Ge7Si3 (Imm2)

The starting structure is that of Ge (Fd-3m), with 3/10 of the Ge replaced by Si in one ordered arrangement.

Structure relaxed by PBEsol in the program GPAW. Also run on that structure: r2SCAN (VASP) and PBE (VASP). Relaxed separately: the machine-learned potential SevenNet-l3i5.

Computing times, on virtual CPUs of a shared server
Method | k-points | One run
PBEsol (GPAW) | 8×8×8 | 8.4 min on 8 CPUs
PBE (VASP) | 8×8×8 | not given
r2SCAN (VASP) | 8×8×8 | not given
SevenNet-l3i5 | n/a | under 1 s on 1 CPU
One run is the wall time to compute the 10-atom cell from scratch, at fixed geometry with those k-points, plus any analysis of its bands, orbitals and charges, which differs between methods.

In PBEsol, the conduction edge lies off the points of symmetry and was only roughly located, which at times puts the electron mass 10% or more off.

Property | Method and value
Band gap (eV) | PBEsol gives 0.40, r2SCAN gives 0.71, PBE gives 0.51
Formation energy (eV/atom) | PBEsol gives 0.015, SevenNet-l3i5 gives 0.001
Volume per atom (Å³) | PBEsol gives 22.03, SevenNet-l3i5 gives 22.60
Bulk modulus (GPa) | SevenNet-l3i5 gives 75
Harmonic-mean electron mass (m_e) | PBEsol gives 0.251, r2SCAN gives 0.257
Harmonic-mean hole mass (m_e) | PBEsol gives 0.10, r2SCAN gives 0.12, PBE gives 0.10

In PBEsol the gap is indirect; the valence edge is mainly Ge p.

At 0 K, SevenNet-l3i5 finds no imaginary vibration in a supercell of 80 atoms.

The crystal is orthorhombic (Imm2). Its primitive cell in extended XYZ format, in Å:
10
Lattice="3.966 0 0 0 0 5.6055 1.983 -9.9085 2.8027" pbc="T T T"
Si 3.966 -3.981 5.618
Si 1.983 -5.927 2.815
Si 1.983 0 4.182
Ge 1.983 -3.986 4.241
Ge 3.966 -5.922 7.044
Ge 3.966 -7.932 5.617
Ge 1.983 -7.905 4.18
Ge 0 0 5.554
Ge 1.983 -1.976 2.814
Ge 3.966 -2.003 1.377

Si has 4 Ge at 2.40 to 2.41 Å.